Relaxed structures: NiBiSe

One point defect at a time was put into NiBiSe: Bi-on-Ni antisite; Se-on-Bi antisite. The perfect cell has 24 atoms. Its lattice was held, and the atoms relaxed.

NiBiSe (P213), relaxed in r2SCAN:
{"group": "P2_13", "cell": {"a": 6.22}, "sites": [["Bi", "4a", 0.115, 0.115, 0.115], ["Ni", "4a", 0.2324, 0.2676, 0.7324], ["Se", "4a", 0.1253, 0.6253, 0.8747]]}

NiBiSe (P213), relaxed in r2SCAN+rVV10:
{"group": "P2_13", "cell": {"a": 6.187}, "sites": [["Bi", "4a", 0.1145, 0.1145, 0.1145], ["Ni", "4a", 0.2321, 0.2679, 0.7321], ["Se", "4a", 0.1249, 0.6249, 0.8751]]}

A neutral Bi-on-Ni antisite in NiBiSe (P213), 24-atom cell, relaxed in r2SCAN:
{"group": "R3", "cell": {"a": 8.796, "c": 21.546}, "sites": [["Bi", "3a", 0, 0, 0.0569], ["Bi", "3a", 0, 0, 0.3859], ["Bi", "3a", 0, 0, 0.5545], ["Bi", "9b", 0.0111, 0.2522, 0.8145], ["Bi", "9b", 0.0161, 0.2845, 0.3067], ["Ni", "3a", 0, 0, 0.8854], ["Ni", "9b", 0.0125, 0.5221, 0.3712], ["Ni", "9b", 0.0162, 0.527, 0.872], ["Se", "3a", 0, 0, 0.1889], ["Se", "3a", 0, 0, 0.6867], ["Se", "9b", 0.0036, 0.7515, 0.9387], ["Se", "9b", 0.0472, 0.6726, 0.1109]]}

A neutral Bi-on-Ni antisite in NiBiSe (P213), 24-atom cell, relaxed in PBEsol:
{"group": "R3", "cell": {"a": 8.694, "c": 21.297}, "sites": [["Bi", "3a", 0, 0, 0.0542], ["Bi", "3a", 0, 0, 0.3906], ["Bi", "3a", 0, 0, 0.5534], ["Bi", "9b", 0.0113, 0.2528, 0.8149], ["Bi", "9b", 0.0183, 0.2822, 0.3072], ["Ni", "3a", 0, 0, 0.8872], ["Ni", "9b", 0.0158, 0.5247, 0.3699], ["Ni", "9b", 0.0185, 0.5306, 0.8719], ["Se", "3a", 0, 0, 0.1888], ["Se", "3a", 0, 0, 0.6879], ["Se", "9b", 0.0457, 0.6763, 0.1104], ["Se", "9b", 0.0825, 0.6667, 0.6048]]}

A neutral Bi-on-Ni antisite in NiBiSe (P213), 24-atom cell, relaxed in r2SCAN+rVV10:
{"group": "R3", "cell": {"a": 8.75, "c": 21.433}, "sites": [["Bi", "3a", 0, 0, 0.0564], ["Bi", "3a", 0, 0, 0.387], ["Bi", "3a", 0, 0, 0.5541], ["Bi", "9b", 0.011, 0.2524, 0.8145], ["Bi", "9b", 0.0164, 0.2835, 0.3069], ["Ni", "3a", 0, 0, 0.8856], ["Ni", "9b", 0.0131, 0.522, 0.371], ["Ni", "9b", 0.0164, 0.5272, 0.872], ["Se", "3a", 0, 0, 0.189], ["Se", "3a", 0, 0, 0.6869], ["Se", "9b", 0.0028, 0.7509, 0.9386], ["Se", "9b", 0.0468, 0.6735, 0.1107]]}

A neutral Se-on-Bi antisite in NiBiSe (P213), 24-atom cell, relaxed in r2SCAN:
{"group": "R3", "cell": {"a": 8.796, "c": 21.546}, "sites": [["Bi", "3a", 0, 0, 0.5593], ["Bi", "9b", 0.0112, 0.2555, 0.3138], ["Bi", "9b", 0.0134, 0.2572, 0.8136], ["Ni", "3a", 0, 0, 0.3838], ["Ni", "3a", 0, 0, 0.8825], ["Ni", "9b", 0.0156, 0.526, 0.8717], ["Ni", "9b", 0.1557, 0.8088, 0.7064], ["Se", "3a", 0, 0, 0.0602], ["Se", "3a", 0, 0, 0.1833], ["Se", "3a", 0, 0, 0.6899], ["Se", "9b", 0.0013, 0.7527, 0.9368], ["Se", "9b", 0.0849, 0.6676, 0.1047]]}

A neutral Se-on-Bi antisite in NiBiSe (P213), 24-atom cell, relaxed in PBEsol:
{"group": "R3", "cell": {"a": 8.694, "c": 21.297}, "sites": [["Bi", "3a", 0, 0, 0.558], ["Bi", "9b", 0.0151, 0.2574, 0.3144], ["Bi", "9b", 0.0173, 0.2595, 0.8139], ["Ni", "3a", 0, 0, 0.3856], ["Ni", "3a", 0, 0, 0.8837], ["Ni", "9b", 0.018, 0.5308, 0.8713], ["Ni", "9b", 0.1524, 0.8066, 0.7058], ["Se", "3a", 0, 0, 0.0581], ["Se", "3a", 0, 0, 0.1844], ["Se", "3a", 0, 0, 0.6911], ["Se", "9b", 0.0855, 0.6695, 0.1045], ["Se", "9b", 0.0862, 0.6674, 0.6032]]}

A neutral Se-on-Bi antisite in NiBiSe (P213), 24-atom cell, relaxed in r2SCAN+rVV10:
{"group": "R3", "cell": {"a": 8.75, "c": 21.433}, "sites": [["Bi", "3a", 0, 0, 0.559], ["Bi", "9b", 0.012, 0.2558, 0.3139], ["Bi", "9b", 0.0142, 0.2578, 0.8136], ["Ni", "3a", 0, 0, 0.384], ["Ni", "3a", 0, 0, 0.8826], ["Ni", "9b", 0.0158, 0.5265, 0.8717], ["Ni", "9b", 0.1552, 0.8088, 0.7062], ["Se", "3a", 0, 0, 0.0596], ["Se", "3a", 0, 0, 0.184], ["Se", "3a", 0, 0, 0.6902], ["Se", "9b", 0.0007, 0.7524, 0.9367], ["Se", "9b", 0.0851, 0.6682, 0.1047]]}
